Relaxed structures: BeP2

Films of BeP2 with (001) faces were cut to different thicknesses. Each has the bulk's composition, and bare surfaces. The in-plane lattice was held at the bulk's, and all atoms relaxed.

BeP2 (C2/c), relaxed in HISS:
{"group": "C2/c", "cell": {"a": 9.979, "b": 9.979, "c": 7.9, "beta": 108.37}, "sites": [["Be", "8f", 0.0837, 0.1865, 0.577], ["Be", "8f", 0.1703, 0.4395, 0.927], ["P", "4e", 0, 0.0662, 0.75], ["P", "4e", 0, 0.4416, 0.25], ["P", "8f", 0.0807, 0.3119, 0.0806], ["P", "8f", 0.1655, 0.0643, 0.4147], ["P", "8f", 0.247, 0.3123, 0.7534]]}

The (001) surface of BeP2 (C2/c), 3.7 Å film, relaxed in r2SCAN:
12
Lattice="7.1045 0.0001 0 -0.0007 7.1045 0 0 0 15.6352" pbc="T T F"
P 4.444 1.133 6.32
P 4.443 5.961 6.32
Be 0.892 1.055 7.171
Be 0.891 6.04 7.17
P 2.821 1.617 7.818
P 6.066 1.617 7.818
P 2.821 5.477 7.818
P 6.066 5.478 7.817
Be 3.384 3.548 8.465
Be 5.504 3.548 8.464
P 3.305 7.1 9.315
P 5.581 7.1 9.315

The (001) surface of BeP2 (C2/c), 3.7 Å film, relaxed in PBEsol:
12
Lattice="7.0659 0 0 -0.0009 7.0659 0 0 0 15.6352" pbc="T T F"
P 4.42 1.116 6.277
P 4.42 5.939 6.278
Be 0.886 1.097 7.355
Be 0.885 5.959 7.357
P 2.842 1.573 7.816
P 5.997 1.573 7.818
P 2.841 5.483 7.818
P 5.997 5.484 7.819
Be 3.317 3.528 8.278
Be 5.521 3.528 8.28
P 3.297 7.062 9.357
P 5.539 7.062 9.358

The (001) surface of BeP2 (C2/c), 3.7 Å film, relaxed in HISS:
12
Lattice="7.0564 0.0005 0 -0.0004 7.0564 0 0 0 15.6352" pbc="T T F"
P 4.414 1.122 6.35
P 4.414 5.925 6.351
Be 0.885 1.033 7.123
Be 0.885 6.012 7.124
P 2.8 1.609 7.817
P 6.027 1.609 7.818
P 2.8 5.438 7.818
P 6.027 5.438 7.818
Be 3.374 3.524 8.511
Be 5.452 3.524 8.512
P 3.286 7.052 9.284
P 5.54 7.053 9.285

The (001) surface of BeP2 (C2/c), 3.7 Å film, relaxed in HSE06:
12
Lattice="7.0744 0.0004 0 -0.0004 7.0744 0 0 0 15.6352" pbc="T T F"
P 4.425 1.13 6.335
P 4.425 5.935 6.335
Be 0.888 1.038 7.155
Be 0.887 6.027 7.155
P 2.805 1.615 7.817
P 6.045 1.615 7.818
P 2.805 5.45 7.818
P 6.045 5.45 7.818
Be 3.382 3.533 8.481
Be 5.468 3.533 8.481
P 3.29 7.07 9.3
P 5.559 7.07 9.3

The (001) surface of BeP2 (C2/c), 7.5 Å film, relaxed in r2SCAN:
24
Lattice="7.1045 0.0001 0 -0.0007 7.1045 0 0 0 19.3663" pbc="T T F"
P 4.37 1.144 6.523
P 4.37 5.95 6.523
Be 0.876 1.019 6.82
Be 0.876 6.074 6.82
P 6.172 1.696 7.736
P 6.171 5.398 7.736
P 2.658 1.656 7.863
P 2.657 5.438 7.863
Be 6.087 3.547 8.919
Be 2.726 3.547 8.965
P 6.257 7.099 9.143
P 2.711 7.099 9.338
P 0.852 3.547 10.029
P 4.41 3.547 10.223
Be 0.836 7.099 10.401
Be 4.58 7.099 10.447
P 0.905 1.886 11.503
P 0.905 5.208 11.503
P 4.496 1.846 11.631
P 4.496 5.248 11.631
Be 2.687 2.522 12.546
Be 2.687 4.572 12.546
P 6.297 2.398 12.843
P 6.297 4.696 12.843

The (001) surface of BeP2 (C2/c), 7.5 Å film, relaxed in PBEsol:
24
Lattice="7.0659 0 0 -0.0009 7.0659 0 0 0 19.3663" pbc="T T F"
P 4.275 1.137 6.521
P 4.275 5.918 6.521
Be 0.836 1.017 6.919
Be 0.835 6.038 6.919
P 6.082 1.719 7.711
P 6.081 5.336 7.711
P 2.62 1.642 7.925
P 2.619 5.412 7.925
Be 5.964 3.527 8.91
Be 2.688 3.527 8.978
P 6.278 7.06 9.08
P 2.754 7.06 9.402
P 0.789 3.527 9.965
P 4.331 3.527 10.287
Be 0.855 7.06 10.388
Be 4.645 7.06 10.456
P 0.924 1.879 11.442
P 0.924 5.175 11.442
P 4.528 1.803 11.656
P 4.528 5.252 11.656
Be 2.708 2.505 12.447
Be 2.708 4.549 12.447
P 6.334 2.385 12.845
P 6.334 4.67 12.845

The (001) surface of BeP2 (C2/c), 7.5 Å film, relaxed in HISS:
24
Lattice="7.0564 0.0004 0 -0.0004 7.0564 0 0 0 19.3663" pbc="T T F"
P 4.355 1.13 6.552
P 4.354 5.916 6.552
Be 0.881 1.014 6.8
Be 0.881 6.032 6.8
P 6.135 1.673 7.748
P 6.135 5.373 7.748
P 2.651 1.641 7.863
P 2.651 5.405 7.863
Be 6.06 3.523 8.924
Be 2.716 3.523 8.968
P 6.2 7.051 9.146
P 2.683 7.051 9.32
P 0.855 3.523 10.046
P 4.395 3.523 10.221
Be 0.823 7.051 10.398
Be 4.535 7.051 10.443
P 0.888 1.876 11.504
P 0.888 5.169 11.504
P 4.46 1.845 11.618
P 4.46 5.201 11.618
Be 2.658 2.504 12.567
Be 2.658 4.542 12.567
P 6.241 2.388 12.814
P 6.241 4.658 12.814

The (001) surface of BeP2 (C2/c), 7.5 Å film, relaxed in HSE06:
24
Lattice="7.0744 0.0004 0 -0.0004 7.0744 0 0 0 19.3663" pbc="T T F"
P 4.355 1.137 6.532
P 4.355 5.927 6.532
Be 0.877 1.014 6.819
Be 0.877 6.05 6.819
P 6.147 1.688 7.739
P 6.147 5.376 7.739
P 2.65 1.65 7.867
P 2.65 5.413 7.867
Be 6.064 3.532 8.922
Be 2.718 3.532 8.971
P 6.224 7.069 9.14
P 2.697 7.069 9.333
P 0.85 3.532 10.033
P 4.398 3.532 10.226
Be 0.829 7.069 10.396
Be 4.558 7.069 10.444
P 0.898 1.876 11.5
P 0.898 5.188 11.5
P 4.476 1.839 11.627
P 4.475 5.225 11.627
Be 2.671 2.513 12.547
Be 2.671 4.551 12.547
P 6.268 2.39 12.834
P 6.267 4.675 12.834

The (001) surface of BeP2 (C2/c), 11.2 Å film, relaxed in r2SCAN:
36
Lattice="7.1045 0.0001 0 -0.0007 7.1045 0 0 0 23.0975" pbc="T T F"
P 4.393 1.163 6.513
P 4.401 5.957 6.495
Be 0.891 1.036 6.796
Be 0.891 6.077 6.78
P 6.192 1.709 7.738
P 6.194 5.402 7.726
P 2.662 1.689 7.84
P 2.663 5.404 7.802
Be 2.745 3.563 9.047
Be 6.129 3.559 8.963
P 6.244 7.102 9.122
P 2.684 7.079 9.232
P 0.846 3.565 10.169
P 4.48 3.563 10.281
Be 0.865 7.096 10.314
Be 4.507 7.093 10.322
P 0.911 1.787 11.503
P 4.441 1.763 11.549
P 0.89 5.317 11.549
P 4.464 5.337 11.595
Be 2.667 1.83 12.776
P 6.241 1.803 12.816
Be 2.669 5.292 12.784
P 6.243 5.273 12.928
P 2.653 0.006 13.866
P 2.675 3.567 13.975
Be 6.241 0.068 14.05
Be 6.237 3.452 14.134
P 0.977 7.09 15.296
P 4.366 7.089 15.258
P 0.975 3.516 15.371
P 4.387 3.514 15.359
Be 1.65 5.318 16.317
Be 3.714 5.318 16.302
P 1.53 1.723 16.602
P 3.841 1.715 16.585

The (001) surface of BeP2 (C2/c), 11.2 Å film, relaxed in PBEsol:
36
Lattice="7.0659 0 0 -0.0009 7.0659 0 0 0 23.0975" pbc="T T F"
P 4.341 1.161 6.536
P 4.353 5.93 6.515
Be 0.878 6.044 6.837
Be 0.878 1.039 6.857
P 6.145 1.721 7.75
P 6.148 5.363 7.738
P 2.636 5.368 7.841
P 2.634 1.688 7.89
Be 6.088 3.545 8.967
P 6.232 0.004 9.126
Be 2.728 3.548 9.07
P 2.683 7.037 9.276
P 0.835 3.551 10.155
P 4.456 3.548 10.282
Be 0.868 7.059 10.332
Be 4.506 7.055 10.335
P 0.914 1.782 11.498
P 4.413 1.75 11.549
P 0.887 5.29 11.549
P 4.445 5.316 11.599
Be 2.652 1.843 12.763
P 6.211 1.793 12.816
Be 2.656 5.271 12.766
P 6.214 5.238 12.942
P 2.634 0.021 13.821
Be 6.211 0.065 14.027
P 2.667 3.568 13.972
Be 6.208 3.425 14.131
P 4.351 7.036 15.208
P 4.384 3.482 15.348
P 0.965 7.038 15.256
P 0.96 3.485 15.359
Be 3.701 5.28 16.241
Be 1.641 5.281 16.26
P 1.528 1.69 16.582
P 3.825 1.678 16.561

The (001) surface of BeP2 (C2/c), 11.2 Å film, relaxed in HISS:
36
Lattice="7.0564 0.0005 0 -0.0004 7.0564 0 0 0 23.0975" pbc="T T F"
P 4.373 1.147 6.544
P 4.379 5.92 6.527
Be 0.89 1.029 6.783
Be 0.89 6.033 6.767
P 6.152 5.37 7.738
P 2.654 1.672 7.843
P 6.15 1.687 7.753
P 2.654 5.371 7.808
Be 6.089 3.534 8.97
Be 2.73 3.538 9.051
P 6.194 7.05 9.124
P 2.663 7.032 9.222
P 0.84 3.54 10.185
P 4.454 3.539 10.297
Be 0.856 7.044 10.311
Be 4.471 7.044 10.323
P 0.9 1.775 11.5
P 4.414 1.754 11.549
P 0.881 5.278 11.549
P 4.434 5.297 11.598
Be 2.647 1.811 12.774
P 6.198 1.795 12.801
Be 2.648 5.253 12.787
P 6.199 5.237 12.913
P 2.635 0.003 13.876
Be 6.197 0.071 14.047
P 2.653 3.534 13.974
Be 6.193 3.43 14.128
P 4.346 3.491 15.345
P 0.974 7.051 15.289
P 4.331 7.051 15.254
P 0.973 3.492 15.36
Be 1.637 5.287 16.331
Be 3.688 5.287 16.315
P 1.523 1.719 16.571
P 3.806 1.713 16.554

The (001) surface of BeP2 (C2/c), 11.2 Å film, relaxed in HSE06:
36
Lattice="7.0744 0.0004 0 -0.0004 7.0744 0 0 0 23.0975" pbc="T T F"
P 4.378 1.155 6.524
P 4.385 5.932 6.506
Be 0.89 1.03 6.796
Be 0.89 6.052 6.78
P 6.167 1.701 7.745
P 6.169 5.377 7.731
P 2.654 1.683 7.844
P 2.655 5.378 7.806
Be 6.104 3.544 8.966
Be 2.736 3.548 9.051
P 6.215 7.07 9.122
P 2.672 7.049 9.229
P 0.843 3.55 10.173
P 4.464 3.548 10.288
Be 0.86 7.063 10.311
Be 4.486 7.062 10.322
P 0.908 1.776 11.5
P 4.42 1.754 11.549
P 0.888 5.296 11.549
P 4.443 5.316 11.597
Be 2.654 1.82 12.776
P 6.215 1.798 12.809
Be 2.655 5.268 12.786
P 6.216 5.251 12.924
P 2.641 0.006 13.869
Be 6.214 0.069 14.046
P 2.662 3.548 13.975
Be 6.21 3.438 14.131
P 0.97 7.063 15.291
P 4.349 7.062 15.254
P 0.969 3.503 15.367
P 4.368 3.501 15.353
Be 1.644 5.298 16.318
Be 3.696 5.298 16.301
P 1.524 1.719 16.591
P 3.821 1.712 16.574
